Relaxed structures: KNaZnCdBiSb

In KNaZnCdBiSb, every Bi atom was replaced by P or As. Each began in the structure of KNaZnCdBiSb, and the atoms and the lattice relaxed within its symmetry.

KNaZnCdBiSb (P3m1), relaxed in PBEsol (VASP):
{"group": "P3m1", "cell": {"a": 4.711, "c": 9.085}, "sites": [["Bi", "1c", "2/3", "1/3", 0.7469], ["Cd", "1b", "1/3", "2/3", 0.656], ["K", "1a", 0, 0, 0.0027], ["Na", "1a", 0, 0, 0.5038], ["Sb", "1b", "1/3", "2/3", 0.2849], ["Zn", "1c", "2/3", "1/3", 0.3057]]}

KNaZnCdBiSb (P3m1), relaxed in LDA (GPAW):
{"group": "P3m1", "cell": {"a": 4.635, "c": 8.814}, "sites": [["Bi", "1c", "2/3", "1/3", 0.7517], ["Cd", "1b", "1/3", "2/3", 0.6557], ["K", "1a", 0, 0, 0.0038], ["Na", "1a", 0, 0, 0.5045], ["Sb", "1b", "1/3", "2/3", 0.286], ["Zn", "1c", "2/3", "1/3", 0.2983]]}

KNaZnCdSbP (P3m1), relaxed in PBEsol (VASP):
{"group": "P3m1", "cell": {"a": 4.418, "c": 9.256}, "sites": [["Cd", "1a", 0, 0, 0.7137], ["K", "1c", "2/3", "1/3", 0.9873], ["Na", "1c", "2/3", "1/3", 0.5081], ["P", "1b", "1/3", "2/3", 0.7326], ["Sb", "1a", 0, 0, 0.2696], ["Zn", "1b", "1/3", "2/3", 0.2886]]}

KNaZnCdSbP (P3m1), relaxed in LDA (GPAW):
{"group": "P3m1", "cell": {"a": 4.355, "c": 8.975}, "sites": [["Cd", "1b", "1/3", "2/3", 0.7122], ["K", "1a", 0, 0, 0.9868], ["Na", "1a", 0, 0, 0.5083], ["P", "1c", "2/3", "1/3", 0.734], ["Sb", "1b", "1/3", "2/3", 0.2695], ["Zn", "1c", "2/3", "1/3", 0.2892]]}

KNaZnCdSbAs (P3m1), relaxed in PBEsol (VASP):
{"group": "P3m1", "cell": {"a": 4.49, "c": 9.257}, "sites": [["As", "1b", "1/3", "2/3", 0.7387], ["Cd", "1a", 0, 0, 0.7043], ["K", "1c", "2/3", "1/3", 0.9897], ["Na", "1c", "2/3", "1/3", 0.5059], ["Sb", "1a", 0, 0, 0.2728], ["Zn", "1b", "1/3", "2/3", 0.2887]]}

KNaZnCdSbAs (P3m1), relaxed in LDA (GPAW):
{"group": "P3m1", "cell": {"a": 4.425, "c": 8.952}, "sites": [["As", "1c", "2/3", "1/3", 0.7419], ["Cd", "1b", "1/3", "2/3", 0.7011], ["K", "1a", 0, 0, 0.9889], ["Na", "1a", 0, 0, 0.5071], ["Sb", "1b", "1/3", "2/3", 0.2743], ["Zn", "1c", "2/3", "1/3", 0.2867]]}
